Cubic TlFeGeO4 from first principles

The starting structure is that of NaAlSiO4 (P213), with Al replaced by Fe, Na replaced by Tl, and Si replaced by Ge.

Method
VASP relaxed the atoms and the lattice in PBE+U, with PBE PAW potentials (O, Fe_pv, Ge_d, Tl_d), a 520 eV cutoff, Gaussian smearing of 0.05 eV, U = 5.3 eV on Fe d and 3×3×3 k-points along the computed cell's own vectors. r2SCAN was run once at that geometry, with no U, from the same starting spins. The spins are collinear and spin–orbit coupling is left out, so no moment has an orbital part. An atom's moment is the part within a sphere round it, so the atoms' moments needn't add up to the cell's. In a test, such moments on V to Ni lay typically 0.2 to 0.4 μB from measured ordered moments. In a test, a search of spin orders like the one below ended with antiparallel spins for three in four known antiferromagnets, and with parallel ones for seven in eight ferromagnets.

Computing times, on virtual CPUs of a shared server
Method | k-points | Work | Runs | Total CPU time
PBE+U (VASP) | 3×3×3 | 1 cell of 28 atoms, relaxed | 6 | 2.9 h
r2SCAN (VASP) | 3×3×3 | 1 cell of 28 atoms, fixed geometry | 1 | 87 min
A total includes any relaxation, mostly from another method's geometry, and further runs for band edges, spin states, other properties or references, whose cells and meshes can differ.

A machine-learned potential finds that the relaxed structure, once disturbed, distorts and gains about 10 meV per atom or more. The PBE+U formation energy is against the pure elements, each relaxed by the same method but with no U on Fe. It includes the fitted corrections of Wang et al. (2021) that the Materials Project uses: −0.687 eV for each O and −2.256 eV for each Fe. In a test on known compounds, such values lay typically 0.05 eV per atom from measured enthalpies, and over 0.18 in one case of ten. It doesn't show whether the crystal is stable against other compounds.

Results
Property | Method and value
Net spin moment of the 28-atom cell | PBE+U gives 0.00 μB, r2SCAN gives 0.00 μB
Formation energy | PBE+U gives −1.702 eV/atom
Volume | PBE+U gives 19.40 Å³ per atom

In PBE+U the state given has antiparallel spins that cancel, and a gap at the computed k-points. Its spins started with sizes of 5 μB on Fe. The crystal was first relaxed from a start with parallel spins, and two other patterns of signs were then tried at that geometry. The lower lay 14 meV per atom of Fe below the first state, so it was relaxed in its turn and is the one given. The first had parallel spins, with a net moment of 20.00 μB for this cell. An order that wasn't tried may lie lower. The relaxation kept the symmetry of the atoms and their starting spins. Any distortions of under 0.02 Å were then averaged out.

Structure
The crystal is cubic (P213). Its 28-atom cell in JSON:
{"lattice_angstrom": [[8.1588, 0.0, 0.0], [0.0, 8.1588, 0.0], [0.0, 0.0, 8.1588]], "species": ["O", "O", "O", "O", "O", "O", "O", "O", "O", "O", "O", "O", "O", "O", "O", "O", "Fe", "Fe", "Fe", "Fe", "Ge", "Ge", "Ge", "Ge", "Tl", "Tl", "Tl", "Tl"], "fractional": [[0.8716, 0.3434, 0.5546], [0.3716, 0.1566, 0.4454], [0.1284, 0.8434, 0.9454], [0.1566, 0.4454, 0.3716], [0.9454, 0.1284, 0.8434], [0.4454, 0.3716, 0.1566], [0.3434, 0.5546, 0.8716], [0.5546, 0.8716, 0.3434], [0.8434, 0.9454, 0.1284], [0.6566, 0.0546, 0.6284], [0.0546, 0.6284, 0.6566], [0.6284, 0.6566, 0.0546], [0.1388, 0.1388, 0.1388], [0.3612, 0.8612, 0.6388], [0.6388, 0.3612, 0.8612], [0.8612, 0.6388, 0.3612], [0.7299, 0.7701, 0.2299], [0.7701, 0.2299, 0.7299], [0.2299, 0.7299, 0.7701], [0.2701, 0.2701, 0.2701], [0.9854, 0.5146, 0.4854], [0.5146, 0.4854, 0.9854], [0.4854, 0.9854, 0.5146], [0.0146, 0.0146, 0.0146], [0.2346, 0.2654, 0.7346], [0.2654, 0.7346, 0.2346], [0.7346, 0.2346, 0.2654], [0.7654, 0.7654, 0.7654]]}

Spin moments in μB, in the same order of atoms:
PBE+U: 0.11 −0.11 −0.11 −0.10 0.11 −0.11 −0.10 0.11 0.10 0.10 −0.11 0.11 −0.12 −0.12 0.12 0.12 4.24 4.24 −4.24 −4.24 0.00 0.00 0.00 0.00 0.00 0.00 0.00 0.00
r2SCAN: 0.14 −0.14 −0.14 −0.13 0.14 −0.14 −0.13 0.14 0.13 0.13 −0.14 0.14 −0.16 −0.16 0.16 0.16 4.04 4.04 −4.04 −4.04 0.00 0.00 0.00 0.00 0.00 0.00 0.00 0.00